Relaxed structures: NbRu4Al3

The Al and Nb atoms of NbRu4Al3 were arranged in different patterns on the sites that they share. All patterns used one cell of 16 atoms with 8 of these sites, and the atoms and the lattice relaxed.

NbRu4Al3 (I41/amd), relaxed in PBEsol:
{"group": "I4_1/amd", "origin": 2, "cell": {"a": 6.035, "c": 12.099}, "sites": [["Al", "4b", 0, 0.25, 0.375], ["Al", "8e", 0, 0.25, 0.1206], ["Nb", "4a", 0, 0.25, 0.875], ["Ru", "16f", 0.2423, 0, 0.5]]}

NbRu4Al3 (I4/mmm), relaxed in PBEsol:
{"group": "I4/mmm", "cell": {"a": 6.024, "c": 12.15}, "sites": [["Al", "4e", 0, 0, 0.3717], ["Al", "8g", 0, 0.5, 0.1258], ["Nb", "4e", 0, 0, 0.1256], ["Ru", "8f", 0.25, 0.25, 0.25], ["Ru", "8h", 0.2467, 0.2467, 0.5]]}

NbRu4Al3 (Cmmm), relaxed in PBEsol:
{"group": "Cmmm", "cell": {"a": 6.005, "b": 12.02, "c": 3.052}, "sites": [["Al", "2a", 0, 0, 0], ["Al", "4i", 0, 0.2534, 0], ["Nb", "2b", 0, 0.5, 0], ["Ru", "8q", 0.2446, 0.1273, 0.5]]}
